Orthorhombic Cd2Mg3S3Se2 from first principles

This crystal was built from Cd2Hg3S3Se2 (Imm2; itself made from HgS by substitution) by replacing Hg by Mg.

The geometry is from r2SCAN (VASP, 450 eV cutoff) under symmetry constraints. Single-point runs followed with G0W0@r2SCAN (VASP). Values from PBEsol (VASP) follow a separate relaxation.

Computing times, on virtual CPUs of a shared Intel Xeon server
Method | k-points | One run
r2SCAN (VASP) | 7×7×7 | 4.6 min on 2 CPUs
PBEsol (VASP) | 7×7×7 | 3.6 min on 1 CPU
SCAN (VASP) | 7×7×7 | 10 min on 2 CPUs
TASK (VASP) | 7×7×7 | 5.6 min on 2 CPUs
HSE06 (VASP) | 4×4×4 | 5.1 min on 16 CPUs
G0W0@r2SCAN (VASP) | 3×3×3 | 13 min on 16 CPUs
One run is the wall time to compute the 10-atom cell from scratch, at fixed geometry with those k-points, plus any analysis of its bands, orbitals and charges, which differs between methods.

The G0W0@r2SCAN gap is rough, as its basis and k-mesh aren't fully converged. The formation energy's elemental references include the S8 molecule.

The crystal is orthorhombic (Imm2). Its primitive cell in fractional coordinates:
a, b, c = 4.158, 4.143, 14.821 Å; α, β, γ = 98.03°, 81.94°, 90°
S 0.2436 0.2564 0.5129
S 0.6524 0.8476 0.6952
S 0.4477 0.0523 0.1046
Se 0.8509 0.6491 0.2982
Se 0.0552 0.4448 0.8897
Cd 0.999 0.001 0.0019
Cd 0.7948 0.2052 0.4105
Mg 0.402 0.598 0.196
Mg 0.1983 0.8017 0.6035
Mg 0.6063 0.3937 0.7875

Cd has 2 S at 2.56 and 2 Se at 2.64 Å.

Property | Method and value
Band gap (eV) | r2SCAN gives 2.37, G0W0@r2SCAN gives 3.21, PBEsol gives 1.77
Formation energy (eV/atom) | r2SCAN gives −1.257, PBEsol gives −1.036
Volume per atom (Å³) | r2SCAN gives 25.02, PBEsol gives 24.74
Harmonic-mean electron mass (m_e) | r2SCAN gives 0.216, PBEsol gives 0.181
Harmonic-mean hole mass (m_e) | r2SCAN gives 0.55, PBEsol gives 0.46

In r2SCAN the gap is direct; the valence edge is mainly Se p; the conduction edge is mainly Cd s and S s.

At 0 K, the machine-learned potential PET-OMAD-S finds no imaginary vibration in a supercell of 40 atoms.